Relaxed structures: ZrSi

In ZrSi, one Si atom in 12 was replaced by Co, Ni or Bi. All runs used one cell of 24 atoms, in which the atoms and the lattice relaxed.

ZrSi (Cmcm), relaxed in r2SCAN+rVV10:
{"group": "Cmcm", "cell": {"a": 3.76, "b": 9.927, "c": 3.754}, "sites": [["Si", "4c", 0, 0.422, 0.25], ["Zr", "4c", 0, 0.1453, 0.25]]}

Co substituting for Si in ZrSi (Cmcm), 1 in 12, relaxed in r2SCAN:
{"group": "Imm2", "cell": {"a": 7.485, "b": 11.378, "c": 9.937}, "sites": [["Co", "2a", 0, 0, 0.801], ["Si", "2b", 0, 0.5, 0.2966], ["Si", "4c", 0.2405, 0, 0.9477], ["Si", "4d", 0, 0.1682, 0.2957], ["Si", "4d", 0, 0.3338, 0.7962], ["Si", "8e", 0.2487, 0.1666, 0.4539], ["Zr", "2a", 0, 0, 0.5255], ["Zr", "2b", 0, 0.5, 0.0195], ["Zr", "4c", 0.2496, 0, 0.2302], ["Zr", "4d", 0, 0.1675, 0.0204], ["Zr", "4d", 0, 0.3361, 0.5173], ["Zr", "8e", 0.244, 0.1628, 0.7317]]}

Co substituting for Si in ZrSi (Cmcm), 1 in 12, relaxed in PBEsol:
{"group": "Imm2", "cell": {"a": 7.447, "b": 11.264, "c": 9.868}, "sites": [["Co", "2b", 0, 0.5, 0.9494], ["Si", "2a", 0, 0, 0.454], ["Si", "4c", 0.2407, 0.5, 0.8016], ["Si", "4d", 0, 0.1662, 0.9544], ["Si", "4d", 0, 0.3318, 0.4549], ["Si", "8e", 0.2487, 0.3335, 0.2956], ["Zr", "2a", 0, 0, 0.7304], ["Zr", "2b", 0, 0.5, 0.2242], ["Zr", "4c", 0.2497, 0.5, 0.5199], ["Zr", "4d", 0, 0.1639, 0.2325], ["Zr", "4d", 0, 0.3326, 0.7297], ["Zr", "8e", 0.2443, 0.3369, 0.0184]]}

Co substituting for Si in ZrSi (Cmcm), 1 in 12, relaxed in r2SCAN+rVV10:
{"group": "Imm2", "cell": {"a": 7.471, "b": 11.349, "c": 9.919}, "sites": [["Co", "2a", 0, 0, 0.8008], ["Si", "2b", 0, 0.5, 0.2966], ["Si", "4c", 0.2406, 0, 0.9477], ["Si", "4d", 0, 0.1683, 0.2957], ["Si", "4d", 0, 0.3338, 0.7963], ["Si", "8e", 0.2487, 0.1666, 0.4539], ["Zr", "2a", 0, 0, 0.5259], ["Zr", "2b", 0, 0.5, 0.0196], ["Zr", "4c", 0.2496, 0, 0.23], ["Zr", "4d", 0, 0.1675, 0.0205], ["Zr", "4d", 0, 0.3361, 0.5175], ["Zr", "8e", 0.244, 0.1629, 0.7316]]}

Co substituting for Si in ZrSi (Cmcm), 1 in 12, relaxed in HSE06:
{"group": "Imm2", "cell": {"a": 7.447, "b": 11.371, "c": 9.897}, "sites": [["Co", "2b", 0, 0.5, 0.9555], ["Si", "2a", 0, 0, 0.4553], ["Si", "4c", 0.2387, 0.5, 0.8028], ["Si", "4d", 0, 0.1659, 0.9542], ["Si", "4d", 0, 0.3315, 0.4554], ["Si", "8e", 0.2484, 0.3334, 0.2951], ["Zr", "2a", 0, 0, 0.7312], ["Zr", "2b", 0, 0.5, 0.2179], ["Zr", "4c", 0.2494, 0.5, 0.5199], ["Zr", "4d", 0, 0.1633, 0.2325], ["Zr", "4d", 0, 0.3319, 0.7297], ["Zr", "8e", 0.2443, 0.3364, 0.0176]]}

Ni substituting for Si in ZrSi (Cmcm), 1 in 12, relaxed in r2SCAN:
{"group": "Imm2", "cell": {"a": 7.488, "b": 11.359, "c": 9.95}, "sites": [["Ni", "2b", 0, 0.5, 0.9446], ["Si", "2a", 0, 0, 0.4527], ["Si", "4c", 0.2415, 0.5, 0.8023], ["Si", "4d", 0, 0.167, 0.9536], ["Si", "4d", 0, 0.3326, 0.4538], ["Si", "8e", 0.249, 0.3337, 0.2967], ["Zr", "2a", 0, 0, 0.7299], ["Zr", "2b", 0, 0.5, 0.2283], ["Zr", "4c", 0.2497, 0, 0.02], ["Zr", "4d", 0, 0.1648, 0.2323], ["Zr", "4d", 0, 0.3316, 0.7285], ["Zr", "8e", 0.2464, 0.3354, 0.0193]]}

Ni substituting for Si in ZrSi (Cmcm), 1 in 12, relaxed in PBEsol:
{"group": "Imm2", "cell": {"a": 7.45, "b": 11.249, "c": 9.879}, "sites": [["Ni", "2b", 0, 0.5, 0.9456], ["Si", "2a", 0, 0, 0.4535], ["Si", "4c", 0.2416, 0.5, 0.8016], ["Si", "4d", 0, 0.167, 0.9543], ["Si", "4d", 0, 0.3326, 0.4544], ["Si", "8e", 0.2489, 0.3338, 0.296], ["Zr", "2a", 0, 0, 0.73], ["Zr", "2b", 0, 0.5, 0.2275], ["Zr", "4c", 0.2497, 0, 0.0201], ["Zr", "4d", 0, 0.1646, 0.2321], ["Zr", "4d", 0, 0.3317, 0.7287], ["Zr", "8e", 0.2466, 0.3352, 0.0193]]}

Ni substituting for Si in ZrSi (Cmcm), 1 in 12, relaxed in r2SCAN+rVV10:
{"group": "Imm2", "cell": {"a": 7.474, "b": 11.329, "c": 9.933}, "sites": [["Ni", "2b", 0, 0.5, 0.9447], ["Si", "2a", 0, 0, 0.4527], ["Si", "4c", 0.2415, 0.5, 0.8023], ["Si", "4d", 0, 0.167, 0.9536], ["Si", "4d", 0, 0.3325, 0.4538], ["Si", "8e", 0.249, 0.3337, 0.2967], ["Zr", "2a", 0, 0, 0.7298], ["Zr", "2b", 0, 0.5, 0.2279], ["Zr", "4c", 0.2497, 0, 0.0201], ["Zr", "4d", 0, 0.1647, 0.2321], ["Zr", "4d", 0, 0.3316, 0.7284], ["Zr", "8e", 0.2464, 0.3354, 0.0194]]}

Ni substituting for Si in ZrSi (Cmcm), 1 in 12, relaxed in HSE06:
{"group": "Imm2", "cell": {"a": 7.461, "b": 11.32, "c": 9.925}, "sites": [["Ni", "2b", 0, 0.5, 0.9439], ["Si", "2a", 0, 0, 0.453], ["Si", "4c", 0.2408, 0.5, 0.8022], ["Si", "4d", 0, 0.1673, 0.9543], ["Si", "4d", 0, 0.3325, 0.4545], ["Si", "8e", 0.2489, 0.3338, 0.2961], ["Zr", "2a", 0, 0, 0.7298], ["Zr", "2b", 0, 0.5, 0.2288], ["Zr", "4c", 0.2496, 0, 0.02], ["Zr", "4d", 0, 0.1647, 0.2323], ["Zr", "4d", 0, 0.3314, 0.7281], ["Zr", "8e", 0.2467, 0.3354, 0.0194]]}

Bi substituting for Si in ZrSi (Cmcm), 1 in 12, relaxed in r2SCAN:
{"group": "Imm2", "cell": {"a": 7.625, "b": 11.435, "c": 10.032}, "sites": [["Bi", "2a", 0, 0, 0.7856], ["Si", "2b", 0, 0.5, 0.2969], ["Si", "4c", 0.2349, 0.5, 0.4652], ["Si", "4d", 0, 0.1625, 0.2974], ["Si", "4d", 0, 0.333, 0.7969], ["Si", "8e", 0.2483, 0.3334, 0.9528], ["Zr", "2a", 0, 0, 0.5048], ["Zr", "2b", 0, 0.5, 0.0199], ["Zr", "4c", 0.2484, 0.5, 0.7327], ["Zr", "4d", 0, 0.1673, 0.0224], ["Zr", "4d", 0, 0.3299, 0.5201], ["Zr", "8e", 0.2383, 0.325, 0.228]]}

Bi substituting for Si in ZrSi (Cmcm), 1 in 12, relaxed in PBEsol:
{"group": "Imm2", "cell": {"a": 7.587, "b": 11.31, "c": 9.967}, "sites": [["Bi", "2b", 0, 0.5, 0.9643], ["Si", "2a", 0, 0, 0.4536], ["Si", "4c", 0.2352, 0, 0.2846], ["Si", "4d", 0, 0.1673, 0.9539], ["Si", "4d", 0, 0.3377, 0.4531], ["Si", "8e", 0.2481, 0.1667, 0.7966], ["Zr", "2a", 0, 0, 0.73], ["Zr", "2b", 0, 0.5, 0.2449], ["Zr", "4c", 0.2481, 0, 0.0173], ["Zr", "4d", 0, 0.1702, 0.2298], ["Zr", "4d", 0, 0.333, 0.7275], ["Zr", "8e", 0.2381, 0.1745, 0.5221]]}

Bi substituting for Si in ZrSi (Cmcm), 1 in 12, relaxed in r2SCAN+rVV10:
{"group": "Imm2", "cell": {"a": 7.611, "b": 11.4, "c": 10.015}, "sites": [["Bi", "2b", 0, 0.5, 0.9643], ["Si", "2a", 0, 0, 0.453], ["Si", "4c", 0.235, 0, 0.285], ["Si", "4d", 0, 0.167, 0.9531], ["Si", "4d", 0, 0.3375, 0.4525], ["Si", "8e", 0.2483, 0.1666, 0.7972], ["Zr", "2a", 0, 0, 0.7299], ["Zr", "2b", 0, 0.5, 0.2449], ["Zr", "4c", 0.2484, 0, 0.0175], ["Zr", "4d", 0, 0.1701, 0.2297], ["Zr", "4d", 0, 0.3328, 0.7275], ["Zr", "8e", 0.2384, 0.1748, 0.5221]]}

Bi substituting for Si in ZrSi (Cmcm), 1 in 12, relaxed in HISS:
{"group": "Imm2", "cell": {"a": 7.565, "b": 11.395, "c": 9.971}, "sites": [["Bi", "2b", 0, 0.5, 0.9636], ["Si", "2a", 0, 0, 0.454], ["Si", "4c", 0.2351, 0, 0.2849], ["Si", "4d", 0, 0.1669, 0.9534], ["Si", "4d", 0, 0.3375, 0.4529], ["Si", "8e", 0.2483, 0.1666, 0.7968], ["Zr", "2a", 0, 0, 0.7295], ["Zr", "2b", 0, 0.5, 0.2442], ["Zr", "4c", 0.2485, 0, 0.0178], ["Zr", "4d", 0, 0.1698, 0.2296], ["Zr", "4d", 0, 0.333, 0.7274], ["Zr", "8e", 0.2388, 0.1749, 0.5224]]}

Bi substituting for Si in ZrSi (Cmcm), 1 in 12, relaxed in HSE06:
{"group": "Imm2", "cell": {"a": 7.591, "b": 11.402, "c": 9.997}, "sites": [["Bi", "2b", 0, 0.5, 0.9639], ["Si", "2a", 0, 0, 0.454], ["Si", "4c", 0.2351, 0, 0.2845], ["Si", "4d", 0, 0.1669, 0.9538], ["Si", "4d", 0, 0.3375, 0.4533], ["Si", "8e", 0.2482, 0.1667, 0.7965], ["Zr", "2a", 0, 0, 0.7297], ["Zr", "2b", 0, 0.5, 0.2446], ["Zr", "4c", 0.2484, 0, 0.0176], ["Zr", "4d", 0, 0.1699, 0.2297], ["Zr", "4d", 0, 0.333, 0.7275], ["Zr", "8e", 0.2387, 0.1748, 0.5223]]}
